Relaxed structures: WMoNi2

Biaxial strain was applied to WMoNi2 in the (100) plane. Positive strain is tensile. Indices refer to the conventional cell of the ordered crystal (Pmm2). The atoms and the rest of the lattice relaxed, so that the only stress is the imposed one.

WMoNi2 (Pmm2), relaxed in PBEsol (GPAW):
{"group": "Pmm2", "cell": {"a": 2.618, "b": 4.244, "c": 4.615}, "sites": [["Mo", "1a", 0, 0, 0.1761], ["Ni", "1c", 0.5, 0, 0.6574], ["Ni", "1d", 0.5, 0.5, 0.3412], ["W", "1b", 0, 0.5, 0.8253]]}

WMoNi2 (Pmm2), relaxed in LAK (VASP):
{"group": "Pmm2", "cell": {"a": 2.644, "b": 4.313, "c": 4.728}, "sites": [["Mo", "1a", 0, 0, 0.1707], ["Ni", "1c", 0.5, 0, 0.6546], ["Ni", "1d", 0.5, 0.5, 0.3458], ["W", "1b", 0, 0.5, 0.829]]}

WMoNi2 (Pmm2), -0.8% biaxial strain in the (100) plane, relaxed in PBEsol (GPAW):
{"group": "Pmm2", "cell": {"a": 2.636, "b": 4.21, "c": 4.578}, "sites": [["Mo", "1a", 0, 0, 0.1773], ["Ni", "1c", 0.5, 0, 0.6583], ["Ni", "1d", 0.5, 0.5, 0.3402], ["W", "1b", 0, 0.5, 0.8242]]}

WMoNi2 (Pmm2), -0.8% biaxial strain in the (100) plane, relaxed in LAK (VASP):
{"group": "Pmm2", "cell": {"a": 2.66, "b": 4.278, "c": 4.691}, "sites": [["Mo", "1a", 0, 0, 0.1725], ["Ni", "1c", 0.5, 0, 0.6566], ["Ni", "1d", 0.5, 0.5, 0.3435], ["W", "1b", 0, 0.5, 0.8274]]}

WMoNi2 (Pmm2), +0.8% biaxial strain in the (100) plane, relaxed in PBEsol (GPAW):
{"group": "Pmm2", "cell": {"a": 2.602, "b": 4.278, "c": 4.652}, "sites": [["Mo", "1a", 0, 0, 0.1749], ["Ni", "1c", 0.5, 0, 0.6564], ["Ni", "1d", 0.5, 0.5, 0.3423], ["W", "1b", 0, 0.5, 0.8264]]}

WMoNi2 (Pmm2), +0.8% biaxial strain in the (100) plane, relaxed in LAK (VASP):
{"group": "Pmm2", "cell": {"a": 2.629, "b": 4.347, "c": 4.766}, "sites": [["Mo", "1a", 0, 0, 0.1693], ["Ni", "1c", 0.5, 0, 0.6527], ["Ni", "1d", 0.5, 0.5, 0.3476], ["W", "1b", 0, 0.5, 0.8304]]}

WMoNi2 (Pmm2), +1.6% biaxial strain in the (100) plane, relaxed in PBEsol (GPAW):
{"group": "Pmm2", "cell": {"a": 2.588, "b": 4.312, "c": 4.689}, "sites": [["Mo", "1a", 0, 0, 0.1738], ["Ni", "1c", 0.5, 0, 0.6555], ["Ni", "1d", 0.5, 0.5, 0.3433], ["W", "1b", 0, 0.5, 0.8274]]}

WMoNi2 (Pmm2), +1.6% biaxial strain in the (100) plane, relaxed in LAK (VASP):
{"group": "Pmm2", "cell": {"a": 2.618, "b": 4.382, "c": 4.804}, "sites": [["Mo", "1a", 0, 0, 0.1681], ["Ni", "1c", 0.5, 0, 0.6518], ["Ni", "1d", 0.5, 0.5, 0.3486], ["W", "1b", 0, 0.5, 0.8315]]}

WMoNi2 (Pmm2), +1.6% biaxial strain in the (100) plane, other dimensions held, relaxed in PBEsol (GPAW):
{"group": "Pmm2", "cell": {"a": 2.618, "b": 4.312, "c": 4.689}, "sites": [["Mo", "1a", 0, 0, 0.1743], ["Ni", "1c", 0.5, 0, 0.6563], ["Ni", "1d", 0.5, 0.5, 0.3426], ["W", "1b", 0, 0.5, 0.8268]]}

WMoNi2 (Pmm2), +1.6% biaxial strain in the (100) plane, other dimensions held, relaxed in LAK (VASP):
{"group": "Pmm2", "cell": {"a": 2.644, "b": 4.382, "c": 4.804}, "sites": [["Mo", "1a", 0, 0, 0.1683], ["Ni", "1c", 0.5, 0, 0.6524], ["Ni", "1d", 0.5, 0.5, 0.3481], ["W", "1b", 0, 0.5, 0.8311]]}
